HfMoN2 (Pnnm)

This crystal was derived from NbMoN2 (Pnnm; itself made from MoN by substitution) by replacing Nb by Hf.

How was it computed?
Structure relaxed by PBEsol in our DFT code. Also run on that structure: the hybrid HSE06 (our DFT code). Relaxed separately: the machine-learned potential PET-MAD-S 1.6 and r2SCAN (our DFT code).

Computing times, on virtual CPUs of a shared AMD EPYC server
Method | k-points | One run
PBEsol (our DFT code) | 8×7×13 | 40 s on 1 CPU
r2SCAN (our DFT code) | 8×7×13 | 76 s on 1 CPU
OFR2 (VASP) | 8×7×13 | not given
HSE06 (our DFT code) | 7×6×11 | 45 s on 6 CPUs
PET-MAD-S 1.6 | n/a | under 1 s on 1 CPU
One run is the wall time to compute the 8-atom cell from scratch, at fixed geometry with those k-points, plus any analysis of its bands, orbitals and charges, which differs between methods.

HSE06 tends to make a metal's bands too wide and its moments too large, so a GGA is often nearer to measurement. The density of states is a broadened average over interpolated bands, and can be 20% or more from the value at the Fermi level itself.

What does the calculation predict?
Property | Method and value
Formation energy (eV/atom) | PBEsol gives −1.070, PET-MAD-S 1.6 gives −1.121, r2SCAN gives −1.035
Volume per atom (Å³) | PBEsol gives 10.73, PET-MAD-S 1.6 gives 11.00, r2SCAN gives 10.95
Bulk modulus (GPa) | PBEsol gives 311, PET-MAD-S 1.6 gives 301
Density of states at E_F (states/eV per atom) | PBEsol gives 0.42, HSE06 gives 0.33, r2SCAN gives 0.43
Shear modulus (GPa) | PBEsol gives 190, PET-MAD-S 1.6 gives 172
Debye temperature from elasticity (K) | PBEsol gives 604, PET-MAD-S 1.6 gives 577
Highest phonon at Γ (cm⁻¹) | PBEsol gives 609, PET-MAD-S 1.6 gives 624

It has no band gap in PBEsol, and the states at the Fermi level are mainly Mo d. It has none in HSE06 either.

What is known of its stability?
At 0 K, PBEsol finds no imaginary vibration at the zone centre, though PET-MAD-S 1.6 finds it unstable, with imaginary vibration in a supercell of 32 atoms (down to 160i cm⁻¹).

Where are the atoms?
data_HfMoN2
_symmetry_space_group_name_H-M 'Pnnm'
_symmetry_Int_Tables_number 58
_cell_length_a 5.033
_cell_length_b 5.742
_cell_length_c 2.971
_cell_angle_alpha 90
_cell_angle_beta 90
_cell_angle_gamma 90
loop_
_atom_site_label
_atom_site_fract_x
_atom_site_fract_y
_atom_site_fract_z
N1 0.6614 0.2511 0
Hf1 0 0.5 0
Mo1 0 0 0